Relaxed structures: Y2Hf2O7

Hydrostatic pressure was applied to Y2Hf2O7. The atoms and the lattice relaxed at each pressure.

Y2Hf2O7 (Fd-3m), relaxed in PBEsol (VASP):
{"group": "Fd-3m", "origin": 2, "cell": {"a": 10.386}, "sites": [["Hf", "16c", 0, 0, 0], ["O", "8b", 0.125, 0.125, 0.625], ["O", "48f", 0.0889, 0.375, 0.375], ["Y", "16d", 0, 0, 0.5]]}

Y2Hf2O7 (Fd-3m), at 4 GPa, relaxed in PBEsol (VASP):
{"group": "Fd-3m", "origin": 2, "cell": {"a": 10.314}, "sites": [["Hf", "16c", 0, 0, 0], ["O", "8b", 0.125, 0.125, 0.625], ["O", "48f", 0.0898, 0.375, 0.375], ["Y", "16d", 0, 0, 0.5]]}

Y2Hf2O7 (Fd-3m), at 8 GPa, relaxed in PBEsol (VASP):
{"group": "Fd-3m", "origin": 2, "cell": {"a": 10.248}, "sites": [["Hf", "16c", 0, 0, 0], ["O", "8b", 0.125, 0.125, 0.625], ["O", "48f", 0.0907, 0.375, 0.375], ["Y", "16d", 0, 0, 0.5]]}

Y2Hf2O7 (Fd-3m), at 16 GPa, relaxed in PBEsol (VASP):
{"group": "Fd-3m", "origin": 2, "cell": {"a": 10.13}, "sites": [["Hf", "16c", 0, 0, 0], ["O", "8b", 0.125, 0.125, 0.625], ["O", "48f", 0.0921, 0.375, 0.375], ["Y", "16d", 0, 0, 0.5]]}
